Relaxed structures: In2AlSb2As

One point defect at a time was put into In2AlSb2As: Sb vacancy (next to 4 In); H interstitial. The perfect cell has 24 atoms. Its lattice was held, and the atoms relaxed.

In2AlSb2As (P3m1), relaxed in TPSS (VASP):
{"group": "P3m1", "cell": {"a": 4.473, "c": 10.917}, "sites": [["Al", "1a", 0, 0, 0.9876], ["As", "1a", 0, 0, 0.7615], ["In", "1b", "1/3", "2/3", 0.3259], ["In", "1c", "2/3", "1/3", 0.6853], ["Sb", "1b", "1/3", "2/3", 0.0653], ["Sb", "1c", "2/3", "1/3", 0.4244]]}

A neutral Sb vacancy (next to 4 In) in In2AlSb2As (P3m1), 24-atom cell, spin-polarized, relaxed in PBEsol (VASP):
{"group": "P3m1", "cell": {"a": 8.861, "c": 10.807}, "sites": [["Al", "1c", "2/3", "1/3", 0.0014], ["Al", "3d", 0.168, 0.336, 0.0154], ["As", "1c", "2/3", "1/3", 0.2326], ["As", "3d", 0.1711, 0.3421, 0.2458], ["In", "1a", 0, 0, 0.2735], ["In", "1b", "1/3", "2/3", 0.6594], ["In", "3d", 0.2718, 0.1359, 0.6677], ["In", "3d", 0.5046, 0.0093, 0.3271], ["Sb", "1b", "1/3", "2/3", 0.9287], ["Sb", "3d", 0.3275, 0.1637, 0.9322], ["Sb", "3d", 0.5078, 0.0156, 0.5881]]}

A neutral H interstitial in In2AlSb2As (P3m1), 24-atom cell, relaxed in PBEsol (VASP):
25
Lattice="-4.4303 7.6734 0 -4.4303 -7.6734 0 0 0 10.8071" pbc="T T T"
Al -6.633 -3.831 0.03
Al -8.783 -0.039 0.121
Al -4.348 -0.034 0.104
Al -6.568 3.811 0.087
As -6.582 3.845 2.537
As -2.211 3.826 2.473
As -8.805 -0.008 2.569
As -4.394 -0.012 2.568
In -4.418 -2.604 3.249
In -6.609 1.3 3.327
In -2.165 1.29 3.3
In -4.38 5.119 3.375
Sb -4.748 -2.935 6.047
Sb -6.319 1.042 6.123
Sb -1.901 1.756 6.084
Sb -4.761 5.14 6.172
H -3.8 -1.341 6.497
In -6.85 -1.477 7.207
In -4.298 2.602 7.227
In -2.199 -0.762 7.29
In -3.898 -5.223 7.381
Sb -6.579 -1.284 10.008
Sb -4.38 2.51 10.027
Sb -4.368 -5.142 10.128
Sb -2.137 -1.295 10.065

A neutral H interstitial in In2AlSb2As (P3m1), 24-atom cell, relaxed in TPSS (VASP):
25
Lattice="-4.4727 7.7469 0 -4.4727 -7.7469 0 0 0 10.9174" pbc="T T T"
Al -6.692 -3.868 0.035
Al -8.865 -0.035 0.124
Al -4.393 -0.028 0.104
Al -6.628 3.851 0.09
As -6.642 3.882 2.549
As -2.232 3.866 2.487
As -8.887 -0.005 2.58
As -4.438 -0.007 2.576
In -4.458 -2.624 3.269
In -2.186 1.304 3.323
In -6.674 1.315 3.364
In -4.422 5.172 3.41
Sb -4.803 -2.958 6.098
Sb -1.93 1.762 6.141
Sb -6.392 1.058 6.192
Sb -4.801 5.19 6.238
H -3.812 -1.417 6.581
In -6.918 -1.488 7.289
In -4.342 2.626 7.304
In -2.215 -0.766 7.378
In -3.95 -5.265 7.453
Sb -6.643 -1.298 10.122
Sb -4.418 2.54 10.135
Sb -4.405 -5.188 10.234
Sb -2.157 -1.302 10.186
